Relaxed structures: Sc3InN4

Biaxial strain was applied to Sc3InN4 in the (001) plane. Positive strain is tensile. Indices refer to the conventional cell of the ordered crystal (Cmmm). On the cubic axes of the simpler crystal in which Sc and In aren't told apart, (001) is of the type {110}. The atoms and the rest of the lattice relaxed, so that the only stress is the imposed one.

Sc3InN4 (Cmmm), +1.5% biaxial strain in the (001) plane, relaxed in r2SCAN (VASP):
{"group": "Cmmm", "cell": {"a": 6.5, "b": 9.269, "c": 3.201}, "sites": [["In", "2b", 0, 0.5, 0], ["N", "4h", 0.243, 0, 0.5], ["N", "4i", 0, 0.2436, 0], ["Sc", "2a", 0, 0, 0], ["Sc", "4f", 0.25, 0.25, 0.5]]}

Sc3InN4 (Cmmm), +1.5% biaxial strain in the (001) plane, relaxed in PBEsol (Quantum ESPRESSO):
{"group": "Cmmm", "cell": {"a": 6.443, "b": 9.202, "c": 3.177}, "sites": [["In", "2b", 0, 0.5, 0], ["N", "4h", 0.2414, 0, 0.5], ["N", "4i", 0, 0.2426, 0], ["Sc", "2a", 0, 0, 0], ["Sc", "4f", 0.25, 0.25, 0.5]]}

Sc3InN4 (Cmmm), +3% biaxial strain in the (001) plane, relaxed in r2SCAN (VASP):
{"group": "Cmmm", "cell": {"a": 6.596, "b": 9.406, "c": 3.182}, "sites": [["In", "2b", 0, 0.5, 0], ["N", "4h", 0.2432, 0, 0.5], ["N", "4i", 0, 0.2433, 0], ["Sc", "2a", 0, 0, 0], ["Sc", "4f", 0.25, 0.25, 0.5]]}

Sc3InN4 (Cmmm), +3% biaxial strain in the (001) plane, relaxed in PBEsol (Quantum ESPRESSO):
{"group": "Cmmm", "cell": {"a": 6.538, "b": 9.338, "c": 3.157}, "sites": [["In", "2b", 0, 0.5, 0], ["N", "4h", 0.2417, 0, 0.5], ["N", "4i", 0, 0.2423, 0], ["Sc", "2a", 0, 0, 0], ["Sc", "4f", 0.25, 0.25, 0.5]]}

Sc3InN4 (Cmmm), +4.5% biaxial strain in the (001) plane, relaxed in r2SCAN (VASP):
{"group": "Cmmm", "cell": {"a": 6.692, "b": 9.543, "c": 3.165}, "sites": [["In", "2b", 0, 0.5, 0], ["N", "4h", 0.2434, 0, 0.5], ["N", "4i", 0, 0.2431, 0], ["Sc", "2a", 0, 0, 0], ["Sc", "4f", 0.25, 0.25, 0.5]]}

Sc3InN4 (Cmmm), +4.5% biaxial strain in the (001) plane, relaxed in PBEsol (Quantum ESPRESSO):
{"group": "Cmmm", "cell": {"a": 6.633, "b": 9.474, "c": 3.139}, "sites": [["In", "2b", 0, 0.5, 0], ["N", "4h", 0.2418, 0, 0.5], ["N", "4i", 0, 0.2421, 0], ["Sc", "2a", 0, 0, 0], ["Sc", "4f", 0.25, 0.25, 0.5]]}

Sc3InN4 (Cmmm), +4.5% biaxial strain in the (001) plane, relaxed in LDA (VASP):
{"group": "Cmmm", "cell": {"a": 6.585, "b": 9.41, "c": 3.114}, "sites": [["In", "2b", 0, 0.5, 0], ["N", "4h", 0.2425, 0, 0.5], ["N", "4i", 0, 0.2421, 0], ["Sc", "2a", 0, 0, 0], ["Sc", "4f", 0.25, 0.25, 0.5]]}

Sc3InN4 (Cmmm), +4.5% biaxial strain in the (001) plane, other dimensions held, relaxed in r2SCAN (VASP):
{"group": "Cmmm", "cell": {"a": 6.692, "b": 9.543, "c": 3.223}, "sites": [["In", "2b", 0, 0.5, 0], ["N", "4h", 0.2433, 0, 0.5], ["N", "4i", 0, 0.2431, 0], ["Sc", "2a", 0, 0, 0], ["Sc", "4f", 0.25, 0.25, 0.5]]}

Sc3InN4 (Cmmm), +4.5% biaxial strain in the (001) plane, other dimensions held, relaxed in PBEsol (Quantum ESPRESSO):
{"group": "Cmmm", "cell": {"a": 6.633, "b": 9.474, "c": 3.199}, "sites": [["In", "2b", 0, 0.5, 0], ["N", "4h", 0.2416, 0, 0.5], ["N", "4i", 0, 0.2421, 0], ["Sc", "2a", 0, 0, 0], ["Sc", "4f", 0.25, 0.25, 0.5]]}
